Relaxed structures: AgCuAs2S2

A uniaxial stress strained AgCuAs2S2 along [100]. Positive strain is tensile. Indices refer to the conventional cell of the ordered crystal (Pmc21). The atoms and the rest of the lattice relaxed, so that the only stress is the imposed one.

AgCuAs2S2 (Pmc21), -0.8% uniaxial strain along [100], relaxed in PBEsol (VASP):
{"group": "Pmc2_1", "cell": {"a": 3.796, "b": 5.681, "c": 11.499}, "sites": [["Ag", "2b", 0.5, 0.3153, 0.6752], ["As", "2a", 0, 0.1042, 0.9804], ["As", "2b", 0.5, 0.392, 0.0091], ["Cu", "2a", 0, 0.1907, 0.3299], ["S", "2a", 0, 0.0336, 0.6659], ["S", "2b", 0.5, 0.4063, 0.3395]]}

AgCuAs2S2 (Pmc21), +0.8% uniaxial strain along [100], relaxed in PBEsol (VASP):
{"group": "Pmc2_1", "cell": {"a": 3.857, "b": 5.63, "c": 11.48}, "sites": [["Ag", "2b", 0.5, 0.3119, 0.6757], ["As", "2a", 0, 0.1047, 0.98], ["As", "2b", 0.5, 0.3912, 0.0094], ["Cu", "2a", 0, 0.1941, 0.3295], ["S", "2a", 0, 0.035, 0.6657], ["S", "2b", 0.5, 0.4043, 0.3398]]}

AgCuAs2S2 (Pmc21), +1.6% uniaxial strain along [100], relaxed in PBEsol (VASP):
{"group": "Pmc2_1", "cell": {"a": 3.888, "b": 5.605, "c": 11.466}, "sites": [["Ag", "2b", 0.5, 0.3103, 0.6759], ["As", "2a", 0, 0.1051, 0.9797], ["As", "2b", 0.5, 0.3906, 0.0096], ["Cu", "2a", 0, 0.1956, 0.3293], ["S", "2a", 0, 0.036, 0.6655], ["S", "2b", 0.5, 0.403, 0.34]]}

AgCuAs2S2 (Pmc21), +1.6% uniaxial strain along [100], other dimensions held, relaxed in PBEsol (VASP):
{"group": "Pmc2_1", "cell": {"a": 3.888, "b": 5.656, "c": 11.49}, "sites": [["Ag", "2b", 0.5, 0.3109, 0.6755], ["As", "2a", 0, 0.1049, 0.9802], ["As", "2b", 0.5, 0.3906, 0.0092], ["Cu", "2a", 0, 0.1952, 0.3295], ["S", "2a", 0, 0.0358, 0.6658], ["S", "2b", 0.5, 0.4037, 0.3399]]}
